Computed properties of Ba6SnSiO10 (I-42m)

Ba6SnSiO10 was derived from Ba3SiO5 (I4/mcm) by replacing 50% of the Si by Ge in an ordered pattern, then replacing Ge by Sn.

VASP relaxed the cell in PBEsol, with PBE PAW potentials (O, Si, Sn_d, Ba_sv), a 520 eV cutoff, Gaussian smearing of 0.1 eV. That geometry also served for the hybrid HSE06@PBE (GPAW) and r2SCAN (VASP). A copy was also relaxed with the machine-learned potential MACE-MPA-0.

Computing times, on virtual CPUs of a shared server
Method | k-points | One run
PBEsol (VASP) | 5×5×5 | not given
r2SCAN (VASP) | 5×5×5 | not given
HSE06@PBE (GPAW) | 3×3×3 | 7.9 min on 8 CPUs
MACE-MPA-0 | n/a | under 1 s on 1 CPU
One run is the wall time to compute the 18-atom cell from scratch, at fixed geometry with those k-points, plus any analysis of its bands, orbitals and charges, which differs between methods.

Property | Method and value
Band gap (eV) | PBEsol gives 1.76, HSE06@PBE gives 3.47, r2SCAN gives 2.28
Formation energy (eV/atom) | PBEsol gives −2.640
Volume per atom (Å³) | PBEsol gives 17.49, MACE-MPA-0 gives 18.43
Harmonic-mean electron mass (m_e) | PBEsol gives 0.536

In PBEsol the gap is direct; the valence edge is mainly O p.

At 0 K, MACE-MPA-0 finds it unstable, with imaginary vibration at the zone centre (down to 68i cm⁻¹).

The crystal is tetragonal (I-42m). Its primitive cell in POSCAR format:
Ba6SnSiO10
1.0
-3.6472 3.6472 5.9167
3.6472 -3.6472 5.9167
3.6472 3.6472 -5.9167
O Sn Si Ba
10 1 1 6
Direct
0.2071 0.7071 0.2434
0.5008 0.0008 0.2059
0.7949 0.2949 0.7941
0.2929 0.5364 0.5
0.0364 0.7929 0.5
0.7051 0.4992 0.5
0.9992 0.2051 0.5
0.4636 0.9636 0.7566
0.5 0.5 0
0 0 0
0.75 0.25 0.5
0.25 0.75 0.5
0.8221 0.3221 0.1431
0.321 0.1779 0.5
0.6779 0.821 0.5
0.179 0.679 0.8569
0.25 0.25 0
0.75 0.75 0

Si has 4 O at 1.66 Å; Sn has 4 O at 1.94 Å.